Relaxed structures: NpSi2

Biaxial strain was applied to NpSi2 in the (010) plane. Positive strain is tensile. The atoms and the rest of the lattice relaxed, so that the only stress is the imposed one.

NpSi2 (C2/c), +1% biaxial strain in the (010) plane, spin-polarized, relaxed in PBEsol:
{"group": "C2/c", "cell": {"a": 5.542, "b": 5.462, "c": 7.595, "beta": 110.86}, "sites": [["Np", "4e", 0, 0.1222, 0.25], ["Si", "8f", 0.0822, 0.3762, 0.9138]]}

NpSi2 (C2/c), +2% biaxial strain in the (010) plane, spin-polarized, relaxed in PBEsol:
{"group": "C2/c", "cell": {"a": 5.597, "b": 5.443, "c": 7.67, "beta": 110.86}, "sites": [["Np", "4e", 0, 0.1223, 0.25], ["Si", "8f", 0.0822, 0.3764, 0.9135]]}

NpSi2 (C2/c), +3% biaxial strain in the (010) plane, spin-polarized, relaxed in PBEsol:
{"group": "C2/c", "cell": {"a": 5.652, "b": 5.426, "c": 7.746, "beta": 110.86}, "sites": [["Np", "4e", 0, 0.1225, 0.25], ["Si", "8f", 0.0823, 0.3766, 0.9133]]}

NpSi2 (C2/c), +3% biaxial strain in the (010) plane, other dimensions held, spin-polarized, relaxed in PBEsol:
{"group": "C2/c", "cell": {"a": 5.652, "b": 5.481, "c": 7.746, "beta": 110.86}, "sites": [["Np", "4e", 0, 0.1224, 0.25], ["Si", "8f", 0.0822, 0.3765, 0.9135]]}
